Computed properties of Fe2Co5RuGa8 (I4/mmm)

Fe2Co5RuGa8 was built from FeCo3Ga4 (P4/mmm) by replacing 16.7% of the Co by Ru in an ordered pattern.

Method
Structure relaxed by r2SCAN in our DFT code. Also run on that structure: BEEF-vdW (VASP). Relaxed separately: PBEsol (our DFT code) and the machine-learned potential MACE-MPA-0.

Computing times, on virtual CPUs of a shared AMD EPYC server
Method | k-points | One run
r2SCAN (our DFT code) | 8×8×8 | 1.9 min on 4 CPUs
r2SCAN (VASP) | 8×8×8 | not given
PBEsol (our DFT code) | 8×8×8 | 2.1 min on 2 CPUs
BEEF-vdW (VASP) | 8×8×8 | not given
MACE-MPA-0 | n/a | under 1 s on 1 CPU
PBEsol+DMFT (w2dynamics) | 8×8×8 | not given
One run is the wall time to compute the 16-atom cell from scratch, at fixed geometry with those k-points, plus any analysis of its bands, orbitals and charges, which differs between methods. DMFT's k-points and times are for primitive cells, which can have fewer atoms, and one run covers its bands and all the iterations of its loop.

r2SCAN tends to overstate a metal's moments. BEEF-vdW is a GGA with nonlocal correlation for dispersion forces, fitted with surface chemistry in mind. The density of states is a broadened average over interpolated bands, and can be 20% or more from the value at the Fermi level itself. The spins were started parallel, and another order may lie lower.

Structure
Tetragonal, I4/mmm (No. 139), with a = 4.032 Å, c = 24.083 Å
Fe 4e (0, 0, 0.2497)
Ru 2a (0, 0, 0)
Co 2b (0, 0, 1/2), 4e (0, 0, 0.1224), 4e (0, 0, 0.3774)
Ga 8g (0, 1/2, 0.1810), 8g (0, 1/2, 0.0629)

Properties
Property | r2SCAN | PBEsol | MACE-MPA-0 | BEEF-vdW
Formation energy (eV/atom) | −0.152 | −0.286 | −0.238 | n/a
Spin moment per atom (μB) | 0.42 | 0.03 | n/a | 0.23
Volume per atom (Å³) | 12.24 | 11.74 | 12.35 | n/a
Bulk modulus (GPa) | n/a | n/a | 159 | n/a
Density of states within 0.4 eV of E_F (states/eV per atom) | 0.48 | 0.69 | n/a | 0.63

It has no band gap in r2SCAN, and the states at the Fermi level are mainly Co d and Fe d. Dynamical mean-field theory (PBEsol+DMFT in w2dynamics; U = 7.3 eV and J = 0.88 eV on Co d; U = 6.6 eV and J = 0.82 eV on Fe d; U = 4.7 eV and J = 0.62 eV on Ru d) describes the paramagnet at 600 K. Such results depend on U and J. The paramagnet is a metal whose quasiparticles are damped, so its mass enhancement is rough. It has a mass enhancement of 2.9 and unscreened d moments of up to 1.5 μB.

Stability
At 0 K, MACE-MPA-0 finds no imaginary vibration in a supercell of 64 atoms. Its r2SCAN energy of mixing from FeCo3Ga4 and FeRu3Ga4 in the P4/mmm structure is +3 meV/atom.